Crystal record: Zr2Pt2Se5Te3 (P3m1)

Zr2Pt2Se5Te3 was built from Ti2Pt2Se5Te3 (P3m1; itself made from PtSe2 by substitution) by replacing Ti by Zr.

VASP relaxed the cell in rev-vdW-DF2, with PBE PAW potentials (Se, Zr_sv, Te, Pt), a 500 eV cutoff, Gaussian smearing of 0.1 eV. That geometry also served for the hybrid HSE06+D3(BJ) (VASP) and r2SCAN+D3(BJ) (GPAW).

Computing times, on virtual CPUs of a shared Intel Xeon server
Method | k-points | One run
rev-vdW-DF2 (VASP) | 10×10×2 | not given
r2SCAN+D3(BJ) (GPAW) | 10×10×2 | 13 min on 8 CPUs
OFR2 (VASP) | 10×10×2 | not given
HSE06+D3(BJ) (VASP) | 10×10×2 | not given
One run is the wall time to compute the 12-atom cell from scratch, at fixed geometry with those k-points, plus any analysis of its bands, orbitals and charges, which differs between methods. HSE06+D3(BJ) (VASP) takes its exact exchange from every second k-point along each axis.

HSE06+D3(BJ) tends to make a metal's bands too wide and its moments too large, so a GGA is often nearer to measurement. The density of states is a broadened average over interpolated bands, and can be 20% or more from the value at the Fermi level itself.

The crystal is trigonal (P3m1). Its primitive cell in fractional coordinates:
a, b, c = 3.866, 3.866, 23.004 Å; α, β, γ = 90°, 90°, 120°
Zr 0 0 0.9972
Zr 0 0 0.2579
Se 0.6667 0.3333 0.1909
Se 0.3333 0.6667 0.0623
Se 0.3333 0.6667 0.3266
Se 0.3333 0.6667 0.5706
Se 0.3333 0.6667 0.7959
Te 0.6667 0.3333 0.4517
Te 0.6667 0.3333 0.6778
Te 0.6667 0.3333 0.9152
Pt 0 0 0.5146
Pt 0 0 0.7394

Formation energy (eV/atom): rev-vdW-DF2 gives −0.796
Volume per atom (Å³): rev-vdW-DF2 gives 24.81
Density of states within 0.4 eV of E_F (states/eV per atom): rev-vdW-DF2 gives 0.34, HSE06+D3(BJ) gives 0.20, r2SCAN+D3(BJ) gives 0.29

It has no band gap in rev-vdW-DF2. It has none in HSE06+D3(BJ) either.